Relaxed structures: Ba3ZrTa2O9

In Ba3ZrTa2O9, one O atom in 18 (site 2 of 4) was replaced by N, S or Cl. All runs used one cell of 30 atoms, in which the atoms and the lattice relaxed.

Ba3ZrTa2O9 (P4/mmm), relaxed in MS-PBEl (VASP):
{"group": "P4/mmm", "cell": {"a": 4.146, "c": 12.453}, "sites": [["Ba", "1a", 0, 0, 0], ["Ba", "2g", 0, 0, 0.3304], ["O", "1c", 0.5, 0.5, 0], ["O", "2e", 0, 0.5, 0.5], ["O", "2h", 0.5, 0.5, 0.3275], ["O", "4i", 0, 0.5, 0.1639], ["Ta", "2h", 0.5, 0.5, 0.1637], ["Zr", "1d", 0.5, 0.5, 0.5]]}

Ba3ZrTa2O9 (P4/mmm), relaxed in HSE06 (our DFT code):
{"group": "P4/mmm", "cell": {"a": 4.116, "c": 12.368}, "sites": [["Ba", "1a", 0, 0, 0], ["Ba", "2g", 0, 0, 0.3306], ["O", "1c", 0.5, 0.5, 0], ["O", "2e", 0, 0.5, 0.5], ["O", "2h", 0.5, 0.5, 0.3279], ["O", "4i", 0, 0.5, 0.1641], ["Ta", "2h", 0.5, 0.5, 0.1637], ["Zr", "1d", 0.5, 0.5, 0.5]]}

N substituting for O (site 2 of 4) in Ba3ZrTa2O9 (P4/mmm), 1 in 18, relaxed in r2SCAN (our DFT code):
30
Lattice="-4.1282 4.1282 0 -4.1282 -4.1282 0 0 4.1282 12.4435" pbc="T T T"
O -6.192 2.064 0.009
O -2.064 2.064 0.042
O -4.128 -2.064 2.039
O -6.192 0.001 2.039
O -2.064 -0.001 2.039
O -4.129 2.064 2.039
Ta -2.064 2.064 2.037
Ta -6.192 2.064 2.062
O -6.192 2.064 4.031
O -2.064 2.064 4.05
Ba -4.128 0 4.145
Ba -4.128 4.128 4.145
O -4.136 -2.064 6.178
O -6.192 -0.008 6.178
O -2.064 0.008 6.178
O -4.12 2.064 6.178
Zr -2.064 2.064 6.211
Zr -6.192 2.064 6.279
Ba -4.128 0 8.318
Ba -4.128 4.128 8.318
N -6.192 2.064 8.396
O -2.064 2.064 8.393
Ta -6.192 2.064 10.31
O -4.115 2.064 10.437
Ta -2.064 2.064 10.414
O -6.192 4.141 10.437
O -2.064 4.115 10.437
O -4.141 6.192 10.437
Ba -4.128 0 12.437
Ba -4.128 4.128 12.437

N substituting for O (site 2 of 4) in Ba3ZrTa2O9 (P4/mmm), 1 in 18, relaxed in PBEsol (our DFT code):
30
Lattice="-4.1044 4.1044 0 -4.1044 -4.1044 0 0 4.1044 12.3803" pbc="T T T"
O -6.157 2.052 0.01
O -2.052 2.052 0.038
O -4.104 -2.052 2.029
O -6.157 0.001 2.029
O -2.052 -0.001 2.029
O -4.105 2.052 2.029
Ta -2.052 2.052 2.03
Ta -6.157 2.052 2.052
O -6.157 2.052 4.019
O -2.052 2.052 4.035
Ba -4.104 0 4.131
Ba -4.104 4.104 4.131
O -4.112 -2.052 6.142
O -6.157 -0.007 6.142
O -2.052 0.007 6.142
O -4.097 2.052 6.142
Zr -6.157 2.052 6.241
Zr -2.052 2.052 6.181
Ba -4.104 0 8.27
N -6.157 2.052 8.346
O -2.052 2.052 8.343
Ba -4.104 4.104 8.27
Ta -6.157 2.052 10.266
O -4.092 2.052 10.385
Ta -2.052 2.052 10.361
O -6.157 4.116 10.385
O -2.052 4.092 10.385
O -4.116 6.157 10.385
Ba -4.104 0 12.378
Ba -4.104 4.104 12.378

N substituting for O (site 2 of 4) in Ba3ZrTa2O9 (P4/mmm), 1 in 18, relaxed in MS-PBEl (VASP):
30
Lattice="-4.1456 4.1456 0 -4.1456 -4.1456 0 0 4.1456 12.5052" pbc="T T T"
O -6.218 2.073 0.008
O -2.073 2.073 0.047
O -4.145 -2.073 2.049
O -6.218 0.001 2.049
O -2.073 -0.001 2.049
O -4.146 2.073 2.049
Ta -2.073 2.073 2.045
Ta -6.218 2.073 2.073
O -6.218 2.073 4.045
O -2.073 2.073 4.07
Ba -4.146 0 4.163
Ba -4.146 4.146 4.163
O -4.153 -2.073 6.209
O -6.218 -0.007 6.209
O -2.073 0.007 6.209
O -4.138 2.073 6.209
Zr -2.073 2.073 6.241
Zr -6.218 2.073 6.318
Ba -4.146 0 8.367
N -6.218 2.073 8.438
O -2.073 2.073 8.434
Ba -4.146 4.146 8.367
Ta -6.218 2.073 10.358
O -4.133 2.073 10.486
Ta -2.073 2.073 10.466
O -2.073 4.133 10.486
O -6.218 4.158 10.486
O -4.158 6.218 10.486
Ba -4.146 0 12.499
Ba -4.146 4.146 12.499

N substituting for O (site 2 of 4) in Ba3ZrTa2O9 (P4/mmm), 1 in 18, relaxed in HSE06 (our DFT code):
30
Lattice="-4.1172 4.1172 0 -4.1172 -4.1172 0 0 4.1172 12.4086" pbc="T T T"
O -6.176 2.059 0.009
O -2.059 2.059 0.042
O -4.117 -2.059 2.033
O -6.176 0.001 2.033
O -2.059 -0.001 2.033
O -4.118 2.059 2.033
Ta -2.059 2.059 2.031
Ta -6.176 2.059 2.056
O -6.176 2.059 4.019
O -2.059 2.059 4.039
Ba -4.117 0 4.135
Ba -4.117 4.117 4.135
O -4.125 -2.059 6.16
O -6.176 -0.008 6.16
O -2.059 0.008 6.16
O -4.109 2.059 6.16
Zr -2.059 2.059 6.194
Zr -6.176 2.059 6.261
Ba -4.117 0 8.3
Ba -4.117 4.117 8.3
N -6.176 2.059 8.371
O -2.059 2.059 8.368
Ta -6.176 2.059 10.281
O -4.103 2.059 10.409
Ta -2.059 2.059 10.384
O -6.176 4.131 10.409
O -2.059 4.103 10.409
O -4.131 6.176 10.409
Ba -4.117 0 12.397
Ba -4.117 4.117 12.397

S substituting for O (site 2 of 4) in Ba3ZrTa2O9 (P4/mmm), 1 in 18, relaxed in r2SCAN (our DFT code):
30
Lattice="-4.135 4.135 0 -4.135 -4.135 0 0 4.135 12.8252" pbc="T T T"
O -6.202 2.067 0.041
Ba -4.135 0 0.052
O -2.067 2.067 0.141
Ba -4.135 4.135 0.052
O -4.132 -2.067 2.102
O -6.202 0.003 2.102
O -2.067 -0.003 2.102
Ta -6.202 2.067 2.051
O -4.138 2.067 2.102
Ta -2.067 2.067 2.15
O -6.202 2.067 4.069
Ba -4.135 0 4.207
O -2.067 2.067 4.151
Ba -4.135 4.135 4.207
Zr -6.202 2.067 6.137
O -4.145 -2.067 6.238
O -6.202 -0.011 6.238
O -2.067 0.011 6.238
O -4.124 2.067 6.238
Zr -2.067 2.067 6.393
Ba -4.135 0 8.613
S -6.202 2.067 8.591
O -2.067 2.067 8.645
Ba -4.135 4.135 8.613
Ta -2.067 2.067 10.797
O -4.122 2.067 10.876
O -6.202 4.148 10.876
O -2.067 4.122 10.876
O -4.148 6.202 10.876
Ta -6.202 2.067 10.957

S substituting for O (site 2 of 4) in Ba3ZrTa2O9 (P4/mmm), 1 in 18, relaxed in PBEsol (our DFT code):
30
Lattice="-4.111 4.111 0 -4.111 -4.111 0 0 4.111 12.7437" pbc="T T T"
O -6.166 2.055 0.03
Ba -4.111 0 0.05
O -2.055 2.055 0.139
Ba -4.111 4.111 0.05
Ta -6.166 2.055 2.036
O -4.109 -2.055 2.09
O -6.166 0.002 2.09
O -2.055 -0.002 2.09
O -4.113 2.055 2.09
Ta -2.055 2.055 2.144
O -6.166 2.055 4.045
O -2.055 2.055 4.14
Ba -4.111 0 4.187
Ba -4.111 4.111 4.187
Zr -6.166 2.055 6.096
O -4.12 -2.055 6.202
O -6.166 -0.01 6.202
O -2.055 0.01 6.202
O -4.101 2.055 6.202
Zr -2.055 2.055 6.361
Ba -4.111 0 8.55
S -6.166 2.055 8.533
Ba -4.111 4.111 8.55
O -2.055 2.055 8.588
Ta -2.055 2.055 10.72
O -4.1 2.055 10.801
O -6.166 4.122 10.801
O -2.055 4.1 10.801
O -4.122 6.166 10.801
Ta -6.166 2.055 10.886

S substituting for O (site 2 of 4) in Ba3ZrTa2O9 (P4/mmm), 1 in 18, relaxed in MS-PBEl (VASP):
30
Lattice="-4.1514 4.1514 0 -4.1514 -4.1514 0 0 4.1514 12.8941" pbc="T T T"
O -6.227 2.076 0.041
Ba -4.151 0 0.053
O -2.076 2.076 0.14
Ba -4.151 4.151 0.053
O -4.148 -2.076 2.111
O -6.227 0.003 2.111
O -2.076 -0.003 2.111
Ta -6.227 2.076 2.059
O -4.155 2.076 2.111
Ta -2.076 2.076 2.16
O -6.227 2.076 4.092
Ba -4.151 0 4.225
O -2.076 2.076 4.166
Ba -4.151 4.151 4.225
Zr -6.227 2.076 6.162
O -4.162 -2.076 6.265
O -6.227 -0.011 6.265
O -2.076 0.011 6.265
O -4.141 2.076 6.265
Zr -2.076 2.076 6.429
S -6.227 2.076 8.638
Ba -4.151 0 8.677
O -2.076 2.076 8.686
Ba -4.151 4.151 8.677
O -4.139 2.076 10.937
Ta -2.076 2.076 10.865
O -2.076 4.139 10.937
O -6.227 4.164 10.937
O -4.164 6.227 10.937
Ta -6.227 2.076 11.021

S substituting for O (site 2 of 4) in Ba3ZrTa2O9 (P4/mmm), 1 in 18, relaxed in HSE06 (our DFT code):
30
Lattice="-4.1209 4.1209 0 -4.1209 -4.1209 0 0 4.1209 12.809" pbc="T T T"
Ba -4.121 0 0.053
O -6.181 2.06 0.051
O -2.06 2.06 0.15
Ba -4.121 4.121 0.053
Ta -6.181 2.06 2.049
O -4.117 -2.06 2.102
O -6.181 0.004 2.102
O -2.06 -0.004 2.102
O -4.125 2.06 2.102
Ta -2.06 2.06 2.143
O -6.181 2.06 4.066
O -2.06 2.06 4.138
Ba -4.121 0 4.205
Ba -4.121 4.121 4.205
Zr -6.181 2.06 6.129
O -4.132 -2.06 6.218
O -6.181 -0.011 6.218
O -2.06 0.011 6.218
O -4.11 2.06 6.218
Zr -2.06 2.06 6.386
Ba -4.121 0 8.616
S -6.181 2.06 8.575
O -2.06 2.06 8.616
Ba -4.121 4.121 8.616
Ta -2.06 2.06 10.791
Ta -6.181 2.06 10.942
O -4.106 2.06 10.863
O -6.181 4.136 10.863
O -2.06 4.106 10.863
O -4.136 6.181 10.863

Cl substituting for O (site 2 of 4) in Ba3ZrTa2O9 (P4/mmm), 1 in 18, relaxed in r2SCAN (our DFT code):
30
Lattice="-4.1365 4.1365 0 -4.1365 -4.1365 0 0 4.1365 12.7905" pbc="T T T"
Ba -4.137 0 0.034
O -6.205 2.068 0.005
Ba -4.137 4.137 0.034
O -2.068 2.068 0.141
Ta -6.205 2.068 2.018
O -4.132 -2.068 2.104
O -6.205 0.004 2.104
O -2.068 -0.004 2.104
O -4.141 2.068 2.104
Ta -2.068 2.068 2.143
Ba -4.137 0 4.149
O -6.205 2.068 4.067
Ba -4.137 4.137 4.149
O -2.068 2.068 4.196
Zr -6.205 2.068 6.06
O -4.126 -2.068 6.321
O -6.205 0.01 6.321
O -2.068 -0.01 6.321
O -4.147 2.068 6.321
Zr -2.068 2.068 6.379
Ba -4.137 0 8.586
Cl -6.205 2.068 8.565
O -2.068 2.068 8.606
Ba -4.137 4.137 8.586
Ta -2.068 2.068 10.734
O -4.132 2.068 10.789
O -6.205 4.141 10.789
O -2.068 4.132 10.789
O -4.141 6.205 10.789
Ta -6.205 2.068 10.966

Cl substituting for O (site 2 of 4) in Ba3ZrTa2O9 (P4/mmm), 1 in 18, relaxed in PBEsol (our DFT code):
30
Lattice="-4.1115 4.1115 0 -4.1115 -4.1115 0 0 4.1115 12.7073" pbc="T T T"
Ba -4.111 0 0.032
Ba -4.111 4.111 0.032
O -2.056 2.056 0.138
Ta -6.167 2.056 2.005
O -4.108 -2.056 2.092
O -6.167 0.003 2.092
O -2.056 -0.003 2.092
O -4.115 2.056 2.092
Ta -2.056 2.056 2.138
O -6.167 2.056 4.039
Ba -4.111 0 4.128
Ba -4.111 4.111 4.128
O -2.056 2.056 4.179
Zr -6.167 2.056 6.025
O -4.101 -2.056 6.291
O -6.167 0.011 6.291
O -2.056 -0.011 6.291
O -4.122 2.056 6.291
Zr -2.056 2.056 6.348
Ba -4.111 0 8.508
Cl -6.167 2.056 8.507
O -2.056 2.056 8.55
Ba -4.111 4.111 8.508
O -4.109 2.056 10.714
Ta -2.056 2.056 10.654
O -6.167 4.114 10.714
O -2.056 4.109 10.714
O -4.114 6.167 10.714
Ta -6.167 2.056 10.889
O -2.056 2.056 12.704

Cl substituting for O (site 2 of 4) in Ba3ZrTa2O9 (P4/mmm), 1 in 18, relaxed in MS-PBEl (VASP):
30
Lattice="-4.1535 4.1535 0 -4.1535 -4.1535 0 0 4.1535 12.8615" pbc="T T T"
Ba -4.154 0 0.034
O -6.23 2.077 0.003
Ba -4.154 4.154 0.034
O -2.077 2.077 0.143
Ta -6.23 2.077 2.022
O -4.149 -2.077 2.115
O -6.23 0.005 2.115
O -2.077 -0.005 2.115
O -4.158 2.077 2.115
Ta -2.077 2.077 2.151
O -6.23 2.077 4.092
Ba -4.154 0 4.151
O -2.077 2.077 4.224
Ba -4.154 4.154 4.151
Zr -6.23 2.077 6.08
O -4.141 -2.077 6.359
O -6.23 0.013 6.359
O -2.077 -0.013 6.359
O -4.166 2.077 6.359
Zr -2.077 2.077 6.407
Ba -4.154 0 8.643
Cl -6.23 2.077 8.616
Ba -4.154 4.154 8.643
O -2.077 2.077 8.653
Ta -2.077 2.077 10.803
O -4.151 2.077 10.853
O -6.23 4.156 10.853
O -2.077 4.151 10.853
O -4.156 6.23 10.853
Ta -6.23 2.077 11.04

Cl substituting for O (site 2 of 4) in Ba3ZrTa2O9 (P4/mmm), 1 in 18, relaxed in HSE06 (our DFT code):
30
Lattice="-4.1241 4.1241 0 -4.1241 -4.1241 0 0 4.1241 12.764" pbc="T T T"
Ba -4.124 0 0.028
O -6.186 2.062 0.012
Ba -4.124 4.124 0.028
O -2.062 2.062 0.148
Ta -6.186 2.062 2.011
O -4.117 -2.062 2.104
O -6.186 0.007 2.104
O -2.062 -0.007 2.104
O -4.131 2.062 2.104
Ta -2.062 2.062 2.127
Ba -4.124 0 4.132
O -6.186 2.062 4.064
Ba -4.124 4.124 4.132
O -2.062 2.062 4.19
Zr -6.186 2.062 6.045
O -4.113 -2.062 6.3
O -6.186 0.011 6.3
O -2.062 -0.011 6.3
O -4.135 2.062 6.3
Zr -2.062 2.062 6.361
Cl -6.186 2.062 8.543
Ba -4.124 0 8.599
O -2.062 2.062 8.574
Ba -4.124 4.124 8.599
Ta -2.062 2.062 10.719
O -4.114 2.062 10.766
O -6.186 4.134 10.766
O -2.062 4.114 10.766
O -4.134 6.186 10.766
Ta -6.186 2.062 10.939
